Relaxed structures: Sr2Ir2GaSi

In Sr2Ir2GaSi, one Si atom in 4 was replaced by Al, Cu or As. All runs used one cell of 24 atoms, in which the atoms and the lattice relaxed.

Sr2Ir2GaSi (P4mm), relaxed in r2SCAN+D3(BJ):
{"group": "P4mm", "cell": {"a": 4.231, "c": 7.527}, "sites": [["Ga", "1a", 0, 0, 0.5027], ["Ir", "2c", 0, 0.5, 0.688], ["Si", "1b", 0.5, 0.5, 0.836], ["Sr", "1a", 0, 0, 0.0014], ["Sr", "1b", 0.5, 0.5, 0.3618]]}

Sr2Ir2GaSi (P4mm), relaxed in HSE06:
{"group": "P4mm", "cell": {"a": 4.23, "c": 7.859}, "sites": [["Ga", "1b", 0.5, 0.5, 0.5128], ["Ir", "2c", 0, 0.5, 0.6882], ["Si", "1a", 0, 0, 0.8262], ["Sr", "1a", 0, 0, 0.3686], ["Sr", "1b", 0.5, 0.5, 0.9939]]}

Al substituting for Si in Sr2Ir2GaSi (P4mm), 1 in 4, relaxed in r2SCAN:
{"group": "I4mm", "cell": {"a": 8.553, "c": 15.432}, "sites": [["Al", "2a", 0, 0, 0.3299], ["Ga", "8c", 0.2498, 0.2498, 0.4947], ["Ir", "8d", 0, 0.2493, 0.9066], ["Ir", "8d", 0, 0.2537, 0.4074], ["Si", "2a", 0, 0, 0.8363], ["Si", "4b", 0, 0.5, 0.3362], ["Sr", "2a", 0, 0, 0.0664], ["Sr", "2a", 0, 0, 0.5627], ["Sr", "4b", 0, 0.5, 0.0653], ["Sr", "8c", 0.2472, 0.2472, 0.7527]]}

Al substituting for Si in Sr2Ir2GaSi (P4mm), 1 in 4, relaxed in PBEsol:
{"group": "I4mm", "cell": {"a": 8.488, "c": 15.16}, "sites": [["Al", "2a", 0, 0, 0.3267], ["Ga", "8c", 0.2499, 0.2499, 0.4972], ["Ir", "8d", 0, 0.2494, 0.9066], ["Ir", "8d", 0, 0.2533, 0.4075], ["Si", "2a", 0, 0, 0.8339], ["Si", "4b", 0, 0.5, 0.3338], ["Sr", "2a", 0, 0, 0.068], ["Sr", "2a", 0, 0, 0.5645], ["Sr", "4b", 0, 0.5, 0.0672], ["Sr", "8c", 0.247, 0.247, 0.7509]]}

Al substituting for Si in Sr2Ir2GaSi (P4mm), 1 in 4, relaxed in r2SCAN+D3(BJ):
{"group": "I4mm", "cell": {"a": 8.53, "c": 15.019}, "sites": [["Al", "2a", 0, 0, 0.3276], ["Ga", "8c", 0.2499, 0.2499, 0.4975], ["Ir", "8d", 0, 0.2493, 0.9063], ["Ir", "8d", 0, 0.2538, 0.4075], ["Si", "2a", 0, 0, 0.8334], ["Si", "4b", 0, 0.5, 0.3335], ["Sr", "2a", 0, 0, 0.0685], ["Sr", "2a", 0, 0, 0.5657], ["Sr", "4b", 0, 0.5, 0.0683], ["Sr", "8c", 0.2475, 0.2475, 0.75]]}

Al substituting for Si in Sr2Ir2GaSi (P4mm), 1 in 4, relaxed in HSE06:
{"group": "I4mm", "cell": {"a": 8.533, "c": 15.597}, "sites": [["Al", "2a", 0, 0, 0.3314], ["Ga", "8c", 0.2498, 0.2498, 0.4929], ["Ir", "8d", 0, 0.2493, 0.9064], ["Ir", "8d", 0, 0.2537, 0.4071], ["Si", "2a", 0, 0, 0.8382], ["Si", "4b", 0, 0.5, 0.3381], ["Sr", "2a", 0, 0, 0.0665], ["Sr", "2a", 0, 0, 0.5623], ["Sr", "4b", 0, 0.5, 0.0651], ["Sr", "8c", 0.247, 0.247, 0.7534]]}

Cu substituting for Si in Sr2Ir2GaSi (P4mm), 1 in 4, relaxed in r2SCAN:
{"group": "I4mm", "cell": {"a": 8.555, "c": 15.358}, "sites": [["Cu", "2a", 0, 0, 0.3123], ["Ga", "8c", 0.2494, 0.2494, 0.4945], ["Ir", "8d", 0, 0.247, 0.907], ["Ir", "8d", 0, 0.2491, 0.4076], ["Si", "2a", 0, 0, 0.8353], ["Si", "4b", 0, 0.5, 0.3411], ["Sr", "2a", 0, 0, 0.0687], ["Sr", "2a", 0, 0, 0.5629], ["Sr", "4b", 0, 0.5, 0.0633], ["Sr", "8c", 0.2463, 0.2463, 0.255]]}

Cu substituting for Si in Sr2Ir2GaSi (P4mm), 1 in 4, relaxed in PBEsol:
{"group": "I4mm", "cell": {"a": 8.475, "c": 15.124}, "sites": [["Cu", "2a", 0, 0, 0.3092], ["Ga", "8c", 0.2493, 0.2493, 0.4972], ["Ir", "8d", 0, 0.2468, 0.9072], ["Ir", "8d", 0, 0.2468, 0.4071], ["Si", "2a", 0, 0, 0.8322], ["Si", "4b", 0, 0.5, 0.3391], ["Sr", "2a", 0, 0, 0.0708], ["Sr", "2a", 0, 0, 0.5656], ["Sr", "4b", 0, 0.5, 0.065], ["Sr", "8c", 0.2471, 0.2471, 0.2531]]}

Cu substituting for Si in Sr2Ir2GaSi (P4mm), 1 in 4, relaxed in r2SCAN+D3(BJ):
{"group": "I4mm", "cell": {"a": 8.526, "c": 14.938}, "sites": [["Cu", "2a", 0, 0, 0.309], ["Ga", "8c", 0.2494, 0.2494, 0.4975], ["Ir", "8d", 0, 0.247, 0.9067], ["Ir", "8d", 0, 0.2489, 0.4077], ["Si", "2a", 0, 0, 0.8324], ["Si", "4b", 0, 0.5, 0.3383], ["Sr", "2a", 0, 0, 0.0713], ["Sr", "2a", 0, 0, 0.5665], ["Sr", "4b", 0, 0.5, 0.0663], ["Sr", "8c", 0.2462, 0.2462, 0.252]]}

Cu substituting for Si in Sr2Ir2GaSi (P4mm), 1 in 4, relaxed in HSE06:
{"group": "I4mm", "cell": {"a": 8.56, "c": 15.498}, "sites": [["Cu", "2a", 0, 0, 0.3134], ["Ga", "8c", 0.2492, 0.2492, 0.4923], ["Ir", "8d", 0, 0.2469, 0.9068], ["Ir", "8d", 0, 0.2511, 0.4077], ["Si", "2a", 0, 0, 0.8378], ["Si", "4b", 0, 0.5, 0.3431], ["Sr", "2a", 0, 0, 0.0676], ["Sr", "2a", 0, 0, 0.561], ["Sr", "4b", 0, 0.5, 0.0631], ["Sr", "8c", 0.247, 0.247, 0.2562]]}

As substituting for Si in Sr2Ir2GaSi (P4mm), 1 in 4, relaxed in r2SCAN:
{"group": "I4mm", "cell": {"a": 8.475, "c": 15.573}, "sites": [["As", "2a", 0, 0, 0.3215], ["Ga", "8c", 0.2483, 0.2483, 0.4961], ["Ir", "8d", 0, 0.2502, 0.9074], ["Ir", "8d", 0, 0.2503, 0.4057], ["Si", "2a", 0, 0, 0.8378], ["Si", "4b", 0, 0.5, 0.3356], ["Sr", "2a", 0, 0, 0.0667], ["Sr", "2a", 0, 0, 0.5665], ["Sr", "4b", 0, 0.5, 0.0663], ["Sr", "8c", 0.2473, 0.2473, 0.7528]]}

As substituting for Si in Sr2Ir2GaSi (P4mm), 1 in 4, relaxed in PBEsol:
{"group": "I4mm", "cell": {"a": 8.415, "c": 15.233}, "sites": [["As", "2a", 0, 0, 0.3198], ["Ga", "8c", 0.2486, 0.2486, 0.4989], ["Ir", "8d", 0, 0.2501, 0.4057], ["Ir", "8d", 0, 0.2504, 0.9073], ["Si", "2a", 0, 0, 0.8346], ["Si", "4b", 0, 0.5, 0.3325], ["Sr", "2a", 0, 0, 0.0687], ["Sr", "2a", 0, 0, 0.5687], ["Sr", "4b", 0, 0.5, 0.0686], ["Sr", "8c", 0.2471, 0.2471, 0.7506]]}

As substituting for Si in Sr2Ir2GaSi (P4mm), 1 in 4, relaxed in r2SCAN+D3(BJ):
{"group": "I4mm", "cell": {"a": 8.461, "c": 15.042}, "sites": [["As", "2a", 0, 0, 0.3182], ["Ga", "8c", 0.2485, 0.2485, 0.4996], ["Ir", "8d", 0, 0.2504, 0.4055], ["Ir", "8d", 0, 0.2504, 0.9073], ["Si", "2a", 0, 0, 0.8347], ["Si", "4b", 0, 0.5, 0.3321], ["Sr", "2a", 0, 0, 0.0704], ["Sr", "2a", 0, 0, 0.5694], ["Sr", "4b", 0, 0.5, 0.0696], ["Sr", "8c", 0.2469, 0.2469, 0.7496]]}

As substituting for Si in Sr2Ir2GaSi (P4mm), 1 in 4, relaxed in HSE06:
{"group": "I4mm", "cell": {"a": 8.418, "c": 16.326}, "sites": [["As", "2a", 0, 0, 0.3264], ["Ga", "8c", 0.2473, 0.2473, 0.4908], ["Ir", "8d", 0, 0.2503, 0.4052], ["Ir", "8d", 0, 0.2505, 0.9077], ["Si", "2a", 0, 0, 0.8433], ["Si", "4b", 0, 0.5, 0.3399], ["Sr", "2a", 0, 0, 0.063], ["Sr", "2a", 0, 0, 0.5645], ["Sr", "4b", 0, 0.5, 0.0639], ["Sr", "8c", 0.2475, 0.2475, 0.7561]]}
